Relaxed structures: NiVO4

One point defect at a time was put into NiVO4: O vacancy (2-fold site); O vacancy (3-fold site). The perfect cell has 36 atoms. Its lattice was held, and the atoms relaxed.

NiVO4 (C2/c), spin-polarized, relaxed in PBEsol:
{"group": "C2/c", "cell": {"a": 5.452, "b": 8.069, "c": 5.935, "beta": 90.0}, "sites": [["Ni", "4a", 0, 0, 0], ["O", "8f", 0.0014, 0.2297, 0.5262], ["O", "8f", 0.2305, 0.019, 0.2443], ["V", "4e", 0, 0.3527, 0.75]]}

A neutral O vacancy (3-fold site) in NiVO4 (C2/c), 36-atom cell, spin-polarized, relaxed in PBEsol:
35
Lattice="2.7262 -4.0344 5.9354 2.7262 4.0344 5.9354 -5.4525 0 5.9354" pbc="T T T"
Ni 0.105 0.042 2.97
O 1.436 -0.199 4.428
O -1.132 -0.113 4.418
V 1.778 -1.905 4.452
O 0.094 1.925 5.761
O 0.185 -1.898 5.932
Ni 0.113 0.053 5.916
Ni -5.306 0.014 5.964
O 1.45 0.168 7.338
O 1.557 -3.857 7.448
V 0.135 -2.82 7.381
O -1.145 0.185 7.425
V 2.882 1.193 7.428
O -4.076 0.162 7.492
V -2.625 1.201 7.469
O 0.058 -1.803 8.693
Ni 0.151 0.036 8.8
O -2.618 2.202 8.804
O 2.915 2.112 8.874
O 0.099 1.859 9.048
O -2.647 -2.205 9.073
O 2.831 -2.101 9.06
V 2.754 -1.115 10.379
O 1.219 -0.186 10.359
O 4.169 0.066 10.397
V 0.123 2.869 10.373
O -1.337 3.884 10.416
O -2.662 -2.19 11.714
O 0.127 1.874 11.699
Ni 0.17 0.018 11.951
O -2.603 2.209 12.05
O 0.047 -1.85 12.067
O -1.131 0.176 13.339
O 1.471 0.144 13.385
Ni 0.159 0.003 14.853
